Crystal record: Li8Be4Sn3Ge (P-43m)

This crystal was modelled from Li2MgSi (F-43m) by replacing Si by Sn, then replacing Mg by Be, then replacing 25% of the Sn by Ge in an ordered pattern.

We optimised the atoms and lattice with plane-wave HSE06 in VASP, keeping the symmetry. We then ran rSCAN (GPAW) on the result. For comparison we relaxed it with the machine-learned potential MACE-MPA-0.

Computing times, on virtual CPUs of a shared AMD EPYC server
Method | k-points | One run
HSE06 (VASP) | 3×3×3 | not given
r2SCAN (VASP) | 5×5×5 | not given
rSCAN (GPAW) | 5×5×5 | 4.7 min on 2 CPUs
TM (VASP) | 5×5×5 | not given
HSEsol (VASP) | 3×3×3 | not given
MACE-MPA-0 | n/a | under 1 s on 1 CPU
One run is the wall time to compute the 16-atom cell from scratch, at fixed geometry with those k-points, plus any analysis of its bands, orbitals and charges, which differs between methods. Semilocal runs correct the energies, forces and stresses of HSE06 (VASP) and HSEsol (VASP) for a coarse k-mesh, and a single run's time leaves them out.

The HSE06 k-mesh is coarse, which can put its gap about 0.05 eV off.

The crystal is cubic (P-43m). Its primitive cell in extended XYZ format, in Å:
16
Lattice="-6.0795 0 0 0 0 6.0795 0 6.0795 0" pbc="T T T"
Li -6.028 0.051 0.051
Li -6.028 2.988 2.988
Li -3.091 2.988 0.051
Li -3.091 0.051 2.988
Li -1.52 4.56 4.56
Li -1.52 1.52 1.52
Li -4.56 1.52 4.56
Li -4.56 4.56 1.52
Be -3.077 3.002 3.002
Be -3.077 0.037 0.037
Be -6.042 0.037 3.002
Be -6.042 3.002 0.037
Ge -4.56 1.52 1.52
Sn -4.56 4.56 4.56
Sn -1.52 4.56 1.52
Sn -1.52 1.52 4.56

At 0 K, MACE-MPA-0 finds no imaginary vibration at the zone centre. Its HSE06 energy of mixing from Li2BeSn and Li2BeGe in the F-43m structure is +9 meV/atom.

Property | Method and value
Band gap (eV) | HSE06 gives 0.30, rSCAN gives 0.12
Formation energy (eV/atom) | HSE06 gives −0.205, MACE-MPA-0 gives −0.162
Volume per atom (Å³) | HSE06 gives 14.04, MACE-MPA-0 gives 13.92
Bulk modulus (GPa) | MACE-MPA-0 gives 49

In HSE06 the valence edge is mainly Sn p.